Crystal record: MgCuAgHfTe4 (I-4)

This crystal was built from MgCu2SnTe4 (I-42m) by replacing Sn by Hf, then replacing 50% of the Cu by Ag in an ordered pattern.

We optimised the atoms and lattice with plane-wave r2SCAN in our DFT code, keeping the symmetry. We then ran G0W0@r2SCAN (VASP) on the result. For comparison we relaxed it with PBEsol (our DFT code).

Computing times, on virtual CPUs of a shared AMD EPYC server
Method | k-points | One run
r2SCAN (our DFT code) | 6×6×6 | 2.2 min on 1 CPU
PBEsol (our DFT code) | 6×6×6 | 86 s on 1 CPU
r2SCAN+D3(BJ) (our DFT code) | 6×6×6 | 90 s on 1 CPU
mTASK (VASP) | 6×6×6 | not given
B3PW91 (VASP) | 3×3×3 | not given
HSE06 (VASP) | 3×3×3 | not given
G0W0@r2SCAN (VASP) | 4×4×4 | not given
evGW@r2SCAN (VASP) | 2×2×2 | not given
One run is the wall time to compute the 8-atom cell from scratch, at fixed geometry with those k-points, plus any analysis of its bands, orbitals and charges, which differs between methods.

The G0W0@r2SCAN gap is rough, as its basis and k-mesh aren't fully converged. Spin-orbit coupling is left out of the properties listed below, though the crystal holds Te.

The crystal is tetragonal (I-4). Its primitive cell in fractional coordinates:
a, b, c = 7.68, 7.68, 7.68 Å; α, β, γ = 130.96°, 130.96°, 71.87°
Mg 0 0 0
Ag 0.25 0.75 0.5
Cu 0.75 0.25 0.5
Hf 0.5 0.5 0
Te 0.8609 0.3704 0.9714
Te 0.6296 0.601 0.4905
Te 0.399 0.8895 0.0286
Te 0.1105 0.1391 0.5095

Hf has 4 Te at 2.74 Å; Mg has 4 Te at 2.81 Å; Cu has 4 Te at 2.60 Å.

Property | Method and value
Band gap (eV) | r2SCAN gives 1.30, G0W0@r2SCAN gives 1.84, PBEsol gives 1.05
Formation energy (eV/atom) | r2SCAN gives −0.546, PBEsol gives −0.361
Volume per atom (Å³) | r2SCAN gives 31.59, PBEsol gives 30.62
Mean static permittivity | r2SCAN gives 10.3
Bulk modulus (GPa) | PBEsol gives 48
Harmonic-mean hole mass (m_e) | r2SCAN gives 1.38

In r2SCAN the valence edge is mainly Te p and Cu d; the conduction edge is mainly Hf d. evGW@r2SCAN tends to overestimate gaps. The self-consistent evGW@r2SCAN in the program VASP gives a band gap of 2.05 eV. Local-orbital optB88-vdW in the program CP2K disagrees on the harmonic-mean hole mass, giving 0.87 m_e.

At 0 K, r2SCAN finds no imaginary vibration at the zone centre.